Magnetic moments of Tl2Ti3VO9 (C2/m)

The starting structure is that of Tl2Ti4O9 (C2/m), with the Ti on one of its sites replaced by V.

Method
VASP relaxed the atoms and the lattice in PBE+U, with PBE PAW potentials (O, Ti_pv, V_pv, Tl_d), a 520 eV cutoff, Gaussian smearing of 0.05 eV, U = 3.25 eV on V d and 6×6×2 k-points along the computed cell's own vectors. r2SCAN was run once at that geometry, with no U, from the same starting spins. The spins are collinear and spin–orbit coupling is left out, so no moment has an orbital part. An atom's moment is the part within a sphere round it, so the atoms' moments needn't add up to the cell's. In a test, such moments on V to Ni lay typically 0.2 to 0.4 μB from measured ordered moments. In a test, a search of spin orders like the one below ended with antiparallel spins for three in four known antiferromagnets, and with parallel ones for seven in eight ferromagnets.

Computing times, on virtual CPUs of a shared Intel Xeon server
Method | k-points | Work | Runs | Total CPU time
PBE+U (VASP) | 6×6×2 | 1 cell of 30 atoms, relaxed | 4 | 6.4 h
r2SCAN (VASP) | 6×6×2 | 1 cell of 30 atoms, fixed geometry | 1 | 3.4 h
A total includes any relaxation, mostly from another method's geometry, and further runs for band edges, spin states, other properties or references, whose cells and meshes can differ.

The PBE+U formation energy is against the pure elements, each relaxed by the same method but with no U on V. It includes the fitted corrections of Wang et al. (2021) that the Materials Project uses: −0.687 eV for each O and −1.700 eV for each V. In a test on known compounds, such values lay typically 0.05 eV per atom from measured enthalpies, and over 0.18 in one case of ten. It doesn't show whether the crystal is stable against other compounds.

Structure
The crystal is monoclinic, C2/m (No. 12), with a = 20.299 Å, b = 3.827 Å, c = 12.130 Å, β = 110.8°. These and the sites are of the conventional cell, and the computed one has 30 atoms.

Element | Site | Position | Spin moment in PBE+U (μB) | Spin moment in r2SCAN (μB)
O | 4i | 0.7669, 0, 0.2035 | 0.00 | 0.00
O | 4i | 0.3041, 0, 0.3649 | 0.00 | 0.00
O | 4i | 0.3424, 0, 0.1550 | 0.00 | 0.00
O | 4i | 0.2665, 0, 0.5817 | −0.01 | −0.01
O | 4i | 0.0957, 0, 0.6614 | −0.07 | −0.08
O | 4i | 0.0475, 0, 0.8522 | 0.00 | 0.00
O | 4i | 0.1307, 0, 0.4453 | −0.01 | −0.01
O | 4i | 0.1670, 0, 0.2310 | 0.00 | 0.00
O | 4i | 0.1865, 0, 0.0209 | 0.00 | 0.00
Ti | 4i | 0.2466, 0, 0.1708 | 0.01 | 0.01
Ti | 4i | 0.1326, 0, 0.8506 | 0.00 | 0.00
Ti | 4i | 0.2048, 0, 0.3928 | 0.02 | 0.03
V | 4i | 0.1683, 0, 0.6174 | 1.03 | 1.01
Tl | 4i | 0.5902, 0, 0.0715 | 0.00 | 0.00
Tl | 4i | 0.5141, 0, 0.3360 | 0.00 | 0.00

Results
Property | Method and value
Net spin moment of the 30-atom cell | PBE+U gives 2.00 μB, r2SCAN gives 2.01 μB
Formation energy | PBE+U gives −2.803 eV/atom
Volume | PBE+U gives 14.68 Å³ per atom

In PBE+U the state given has parallel spins, and a gap at the computed k-points. Its spins started with sizes of 0.6 μB on Ti and 3 μB on V. The crystal was first relaxed from a start with parallel spins, and one other pattern of signs was then tried at that geometry. The first state is the one given. The other had antiparallel spins that cancel, and lay within 1 meV per atom of V of it, above or below. So small a difference leaves the true order open. The relaxation kept the symmetry of the atoms and their starting spins. Any distortions of under 0.02 Å were then averaged out.